Relaxed structures: Ti3AlN

In Ti3AlN, a fraction x of the Al atoms was replaced by In. Every composition used one cell of 20 atoms with 4 of these sites, and the atoms and the lattice relaxed.

Ti6AlInN2 (P4/mmm), relaxed in PBE (VASP):
{"group": "P4/mmm", "cell": {"a": 5.937, "c": 4.101}, "sites": [["Al", "1c", 0.5, 0.5, 0], ["In", "1a", 0, 0, 0], ["N", "2e", 0, 0.5, 0.5], ["Ti", "2f", 0, 0.5, 0], ["Ti", "4k", 0.256, 0.256, 0.5]]}

Ti3InN (Pm-3m), relaxed in PBE (VASP):
{"group": "Pm-3m", "cell": {"a": 4.201}, "sites": [["In", "1a", 0, 0, 0], ["N", "1b", 0.5, 0.5, 0.5], ["Ti", "3c", 0, 0.5, 0.5]]}
